Crystal record: AlZr3Ti2 (P4/mmm)

AlZr3Ti2 was modelled from MgZr3Ti2 (P4/mmm) by replacing Mg by Al.

Structure relaxed by r2SCAN in a DFT program. Relaxed separately: the hybrid HSE06.

Computing times, on virtual CPUs of a shared AMD EPYC server
Method | k-points | One run
r2SCAN | 13×13×3 | 36 s on 1 CPU
r2SCAN+SOC | 13×13×3 | 78 s on 1 CPU
HSE06 | 11×11×3 | 60 s on 4 CPUs
PBEsol+DMFT (w2dynamics) | 12×12×4 | not given
One run is the wall time to compute the 6-atom cell from scratch, at fixed geometry with those k-points, plus any analysis of its bands, orbitals and charges, which differs between methods. DMFT's k-points and times are for primitive cells, which can have fewer atoms, and one run covers its bands and all the iterations of its loop.

The plasma energy is the unscreened one, from the bands' slopes on the Fermi surface, which was sampled on a fine grid of its own, and not on the k-mesh. It is not the plasmon's energy, which is shifted by transitions between bands. Among metals that have been measured, Drude fits to optical data mostly come within 10% of such values for simple and noble metals. They are up to about 40% lower for transition metals and their compounds, and lower still for strongly correlated ones. The mean over directions is a root mean square. The product ρλ of resistivity and mean free path follows from the Fermi surface alone, which was sampled on a fine grid of its own, and not on the k-mesh. It assumes one mean free path λ for all electrons, and gives neither ρ nor λ by itself. The smaller it is, the less resistivity a thin film's or wire's surfaces add. As a guide to real films it is rough: among metals that have been measured, fits to resistivity against thickness match it for some, and are larger for most, at times tenfold. The mean over directions is a harmonic one, and can be far from the value in any one direction: here the values in the basal plane and along c differ by a factor of up to 2.1. HSE06 tends to make a metal's bands too wide and its moments too large, so a GGA is often nearer to measurement.

Formation energy (eV/atom): r2SCAN gives −0.102, HSE06 gives −0.082
Volume per atom (Å³): r2SCAN gives 20.06, HSE06 gives 20.04
Drude plasma energy (mean over directions), in eV: r2SCAN gives 4.17
Resistivity times mean free path, ρλ (mean over directions), in 10⁻¹⁶ Ω m²: r2SCAN gives 9.6

It has no band gap in r2SCAN, and the states at the Fermi level are mainly Zr d and Ti d. It has none in HSE06 either. Dynamical mean-field theory (PBEsol+DMFT in w2dynamics; U = 3.7 eV and J = 0.57 eV on Ti d) describes the paramagnet at 600 K. Such results depend on U and J. The paramagnet is a Fermi liquid. It has a mass enhancement of 1.1 and no large unscreened d moment.

At 0 K, r2SCAN finds no imaginary vibration in a supercell of 192 atoms.

data_AlZr3Ti2
_symmetry_space_group_name_H-M 'P4/mmm'
_symmetry_Int_Tables_number 123
_cell_length_a 3.087
_cell_length_b 3.087
_cell_length_c 12.633
_cell_angle_alpha 90
_cell_angle_beta 90
_cell_angle_gamma 90
loop_
_atom_site_label
_atom_site_fract_x
_atom_site_fract_y
_atom_site_fract_z
Al1 0 0 0
Ti1 0 0 0.3313
Zr1 0.5 0.5 0.5
Zr2 0.5 0.5 0.1625